Relaxed structures: Au2In6Sn

Biaxial strain was applied to Au2In6Sn in the (0001) plane. Positive strain is tensile. Indices refer to the conventional cell of the ordered crystal (P-3m1). The atoms and the rest of the lattice relaxed, so that the only stress is the imposed one.

Au2In6Sn (P-3m1), relaxed in r2SCAN (VASP):
{"group": "P-3m1", "cell": {"a": 4.7, "c": 24.319}, "sites": [["Au", "2c", 0, 0, 0.2677], ["Au", "2d", "1/3", "2/3", 0.5776], ["In", "2c", 0, 0, 0.1514], ["In", "2c", 0, 0, 0.3847], ["In", "2d", "1/3", "2/3", 0.2308], ["In", "2d", "1/3", "2/3", 0.4607], ["In", "2d", "1/3", "2/3", 0.694], ["In", "2d", "1/3", "2/3", 0.9612], ["Sn", "2d", "1/3", "2/3", 0.0987]]}

Au2In6Sn (P-3m1), -2.4% biaxial strain in the (0001) plane, relaxed in r2SCAN (VASP):
{"group": "P-3m1", "cell": {"a": 4.587, "c": 24.789}, "sites": [["Au", "2c", 0, 0, 0.2678], ["Au", "2d", "1/3", "2/3", 0.5774], ["In", "2c", 0, 0, 0.1531], ["In", "2c", 0, 0, 0.3833], ["In", "2d", "1/3", "2/3", 0.229], ["In", "2d", "1/3", "2/3", 0.462], ["In", "2d", "1/3", "2/3", 0.6923], ["In", "2d", "1/3", "2/3", 0.9639], ["Sn", "2d", "1/3", "2/3", 0.0985]]}

Au2In6Sn (P-3m1), -2.4% biaxial strain in the (0001) plane, relaxed in PBEsol (VASP):
{"group": "P-3m1", "cell": {"a": 4.556, "c": 24.634}, "sites": [["Au", "2c", 0, 0, 0.2675], ["Au", "2d", "1/3", "2/3", 0.5775], ["In", "2c", 0, 0, 0.1529], ["In", "2c", 0, 0, 0.3831], ["In", "2d", "1/3", "2/3", 0.2286], ["In", "2d", "1/3", "2/3", 0.4621], ["In", "2d", "1/3", "2/3", 0.6925], ["In", "2d", "1/3", "2/3", 0.9642], ["Sn", "2d", "1/3", "2/3", 0.0976]]}

Au2In6Sn (P-3m1), -1.2% biaxial strain in the (0001) plane, relaxed in r2SCAN (VASP):
{"group": "P-3m1", "cell": {"a": 4.643, "c": 24.546}, "sites": [["Au", "2c", 0, 0, 0.2678], ["Au", "2d", "1/3", "2/3", 0.5775], ["In", "2c", 0, 0, 0.1522], ["In", "2c", 0, 0, 0.384], ["In", "2d", "1/3", "2/3", 0.2298], ["In", "2d", "1/3", "2/3", 0.4614], ["In", "2d", "1/3", "2/3", 0.6932], ["In", "2d", "1/3", "2/3", 0.9629], ["Sn", "2d", "1/3", "2/3", 0.0986]]}

Au2In6Sn (P-3m1), -1.2% biaxial strain in the (0001) plane, relaxed in PBEsol (VASP):
{"group": "P-3m1", "cell": {"a": 4.612, "c": 24.395}, "sites": [["Au", "2c", 0, 0, 0.2674], ["Au", "2d", "1/3", "2/3", 0.5776], ["In", "2c", 0, 0, 0.152], ["In", "2c", 0, 0, 0.3838], ["In", "2d", "1/3", "2/3", 0.2293], ["In", "2d", "1/3", "2/3", 0.4614], ["In", "2d", "1/3", "2/3", 0.6933], ["In", "2d", "1/3", "2/3", 0.9634], ["Sn", "2d", "1/3", "2/3", 0.0978]]}

Au2In6Sn (P-3m1), +1.2% biaxial strain in the (0001) plane, relaxed in r2SCAN (VASP):
{"group": "P-3m1", "cell": {"a": 4.756, "c": 24.13}, "sites": [["Au", "2c", 0, 0, 0.2676], ["Au", "2d", "1/3", "2/3", 0.5776], ["In", "2c", 0, 0, 0.1506], ["In", "2c", 0, 0, 0.3852], ["In", "2d", "1/3", "2/3", 0.2312], ["In", "2d", "1/3", "2/3", 0.4601], ["In", "2d", "1/3", "2/3", 0.6947], ["In", "2d", "1/3", "2/3", 0.9603], ["Sn", "2d", "1/3", "2/3", 0.0985]]}

Au2In6Sn (P-3m1), +1.2% biaxial strain in the (0001) plane, relaxed in PBEsol (VASP):
{"group": "P-3m1", "cell": {"a": 4.724, "c": 23.934}, "sites": [["Au", "2c", 0, 0, 0.2669], ["Au", "2d", "1/3", "2/3", 0.5778], ["In", "2c", 0, 0, 0.1499], ["In", "2c", 0, 0, 0.3848], ["In", "2d", "1/3", "2/3", 0.23], ["In", "2d", "1/3", "2/3", 0.4598], ["In", "2d", "1/3", "2/3", 0.6952], ["In", "2d", "1/3", "2/3", 0.9604], ["Sn", "2d", "1/3", "2/3", 0.0973]]}

Au2In6Sn (P-3m1), +2.4% biaxial strain in the (0001) plane, relaxed in r2SCAN (VASP) (doubtful):
{"group": "P-3m1", "cell": {"a": 4.812, "c": 23.932}, "sites": [["Au", "2c", 0, 0, 0.2673], ["Au", "2d", "1/3", "2/3", 0.5775], ["In", "2c", 0, 0, 0.1498], ["In", "2c", 0, 0, 0.3855], ["In", "2d", "1/3", "2/3", 0.2311], ["In", "2d", "1/3", "2/3", 0.4593], ["In", "2d", "1/3", "2/3", 0.6952], ["In", "2d", "1/3", "2/3", 0.9596], ["Sn", "2d", "1/3", "2/3", 0.0977]]}

Au2In6Sn (P-3m1), +2.4% biaxial strain in the (0001) plane, relaxed in PBEsol (VASP):
{"group": "P-3m1", "cell": {"a": 4.78, "c": 23.722}, "sites": [["Au", "2c", 0, 0, 0.2667], ["Au", "2d", "1/3", "2/3", 0.5777], ["In", "2c", 0, 0, 0.149], ["In", "2c", 0, 0, 0.3852], ["In", "2d", "1/3", "2/3", 0.2301], ["In", "2d", "1/3", "2/3", 0.459], ["In", "2d", "1/3", "2/3", 0.6958], ["In", "2d", "1/3", "2/3", 0.9597], ["Sn", "2d", "1/3", "2/3", 0.0967]]}

Au2In6Sn (P-3m1), +2.4% biaxial strain in the (0001) plane, other dimensions held, relaxed in r2SCAN (VASP):
{"group": "P-3m1", "cell": {"a": 4.812, "c": 24.318}, "sites": [["Au", "2c", 0, 0, 0.2678], ["Au", "2d", "1/3", "2/3", 0.5775], ["In", "2c", 0, 0, 0.1511], ["In", "2c", 0, 0, 0.3853], ["In", "2d", "1/3", "2/3", 0.2317], ["In", "2d", "1/3", "2/3", 0.4599], ["In", "2d", "1/3", "2/3", 0.6945], ["In", "2d", "1/3", "2/3", 0.9594], ["Sn", "2d", "1/3", "2/3", 0.0989]]}

Au2In6Sn (P-3m1), +2.4% biaxial strain in the (0001) plane, other dimensions held, relaxed in PBEsol (VASP):
{"group": "P-3m1", "cell": {"a": 4.78, "c": 24.141}, "sites": [["Au", "2c", 0, 0, 0.2674], ["Au", "2d", "1/3", "2/3", 0.5776], ["In", "2c", 0, 0, 0.1506], ["In", "2c", 0, 0, 0.385], ["In", "2d", "1/3", "2/3", 0.2308], ["In", "2d", "1/3", "2/3", 0.4597], ["In", "2d", "1/3", "2/3", 0.6948], ["In", "2d", "1/3", "2/3", 0.9597], ["Sn", "2d", "1/3", "2/3", 0.0977]]}
